Relaxed structures: CdZr3

Superlattices of CdZr3 and PbZr3 were built with (001) interfaces. Each has n planes of Cd and then n of Pb, and n was varied. Each stands free: its atoms and lattice relaxed, so the two kinds of layer share one in-plane lattice. The two pure crystals are given unstrained, in the same structure.

CdZr3 (I4/mmm), relaxed in r2SCAN (VASP):
{"group": "I4/mmm", "cell": {"a": 4.381, "c": 9.225}, "sites": [["Cd", "2a", 0, 0, 0], ["Zr", "2b", 0, 0, 0.5], ["Zr", "4d", 0, 0.5, 0.25]]}

CdZr3 (I4/mmm), relaxed in PBEsol (GPAW):
{"group": "I4/mmm", "cell": {"a": 4.325, "c": 9.046}, "sites": [["Cd", "2a", 0, 0, 0], ["Zr", "2b", 0, 0, 0.5], ["Zr", "4d", 0, 0.5, 0.25]]}

CdPbZr6 (P4/mmm), 1 + 1 superlattice, relaxed in PBEsol (GPAW):
{"group": "P4/mmm", "cell": {"a": 4.308, "c": 9.359}, "sites": [["Cd", "1d", 0.5, 0.5, 0.5], ["Pb", "1a", 0, 0, 0], ["Zr", "1b", 0, 0, 0.5], ["Zr", "1c", 0.5, 0.5, 0], ["Zr", "4i", 0, 0.5, 0.2554]]}

CdPbZr6 (P4/nmm), 2 + 2 superlattice, relaxed in PBEsol (GPAW):
{"group": "P4/nmm", "origin": 2, "cell": {"a": 4.319, "c": 18.595}, "sites": [["Cd", "2c", 0.25, 0.25, 0.8773], ["Pb", "2c", 0.25, 0.25, 0.3726], ["Zr", "2a", 0.25, 0.75, 0], ["Zr", "2b", 0.25, 0.75, 0.5], ["Zr", "2c", 0.25, 0.25, 0.1219], ["Zr", "2c", 0.25, 0.25, 0.6283], ["Zr", "4f", 0.25, 0.75, 0.2441]]}

PbZr3 (I4/mmm), relaxed in r2SCAN (VASP):
{"group": "I4/mmm", "cell": {"a": 4.382, "c": 9.647}, "sites": [["Pb", "2a", 0, 0, 0], ["Zr", "2b", 0, 0, 0.5], ["Zr", "4d", 0, 0.5, 0.25]]}

PbZr3 (I4/mmm), relaxed in PBEsol (GPAW):
{"group": "I4/mmm", "cell": {"a": 4.328, "c": 9.488}, "sites": [["Pb", "2a", 0, 0, 0], ["Zr", "2b", 0, 0, 0.5], ["Zr", "4d", 0, 0.5, 0.25]]}
